Relaxed structures: YScInN3

Films of YScInN3 with (110) faces were cut to different thicknesses. Each has the bulk's composition, and bare surfaces. The in-plane lattice was held at the bulk's, and all atoms relaxed.

The (110) surface of YScInN3 (I4mm), 9.3 Å film, relaxed in PBEsol (GPAW):
24
Lattice="7.3737 0.0003 0 -1.4792 4.4299 0 0 0 20.0059" pbc="T T F"
Y 6.617 2.209 6.433
N 1.53 2.973 6.537
N 5.744 4.38 6.517
In 2.283 0.762 6.573
N 4.4 1.469 6.667
Sc 3.66 3.684 6.704
Y 0.052 0.017 8.827
N 6.541 2.184 8.776
In 1.512 2.967 8.824
N 3.698 3.697 8.847
N 2.278 0.761 8.882
Sc 4.425 1.478 8.862
N 1.539 2.976 11.123
Sc 3.685 3.693 11.144
In 2.252 0.752 11.182
N 4.437 1.482 11.159
Y -0.688 2.232 11.178
N 5.801 4.399 11.23
Sc 4.4 1.469 13.302
N 3.661 3.684 13.339
In 1.544 2.977 13.433
N 2.27 0.758 13.469
N 6.484 2.165 13.489
Y 5.877 4.424 13.573
